Computed properties of MgZnPt6 (Fm-3m)

MgZnPt6 was built from MgPt3 (Pm-3m) by replacing 50% of the Mg by Zn in an ordered pattern.

We optimised the atoms and lattice with plane-wave r2SCAN in our DFT code, keeping the symmetry. For comparison we relaxed it with the hybrid HSE06 (our DFT code), PBEsol (our DFT code) and the machine-learned potential PET-OMat-S.

Computing times, on virtual CPUs of a shared AMD EPYC server
Method | k-points | One run
r2SCAN (our DFT code) | 9×9×9 | 35 s on 1 CPU
r2SCAN (GPAW) | 9×9×9 | not given
PBEsol (our DFT code) | 9×9×9 | 19 s on 1 CPU
MS2 (VASP) | 9×9×9 | not given
OFR2 (VASP) | 9×9×9 | not given
HSE06 (our DFT code) | 7×7×7 | 33 s on 8 CPUs
PET-OMat-S | n/a | under 1 s on 1 CPU
One run is the wall time to compute the 8-atom cell from scratch, at fixed geometry with those k-points, plus any analysis of its bands, orbitals and charges, which differs between methods.

HSE06 tends to make a metal's bands too wide and its moments too large, so a GGA is often nearer to measurement. The density of states is a broadened average over interpolated bands, and can be 20% or more from the value at the Fermi level itself.

data_MgZnPt6
_symmetry_space_group_name_H-M 'Fm-3m'
_symmetry_Int_Tables_number 225
_cell_length_a 7.823
_cell_length_b 7.823
_cell_length_c 7.823
_cell_angle_alpha 90
_cell_angle_beta 90
_cell_angle_gamma 90
loop_
_atom_site_label
_atom_site_fract_x
_atom_site_fract_y
_atom_site_fract_z
Zn1 0 0 0
Mg1 0 0 0.5
Pt1 0 0.25 0.25

Property | r2SCAN | HSE06 | PBEsol | PET-OMat-S
Formation energy (eV/atom) | −0.492 | −0.554 | −0.443 | −0.460
Volume per atom (Å³) | 14.96 | 14.88 | 14.74 | 15.34
Bulk modulus (GPa) | 221 | 220 | 229 | 188
Density of states within 0.4 eV of E_F (states/eV per atom) | 0.74 | 0.64 | 0.76 | n/a
Shear modulus (GPa) | 82 | n/a | 89 | 64
Debye temperature from elasticity (K) | 293 | n/a | 305 | 262

It has no band gap in r2SCAN, and the states at the Fermi level are mainly Pt d. It has none in HSE06 either. In GPAW, r2SCAN gives a shear modulus of 75 GPa and a Debye temperature from elasticity of 281 K.

At 0 K, PBEsol finds no imaginary vibration at the zone centre.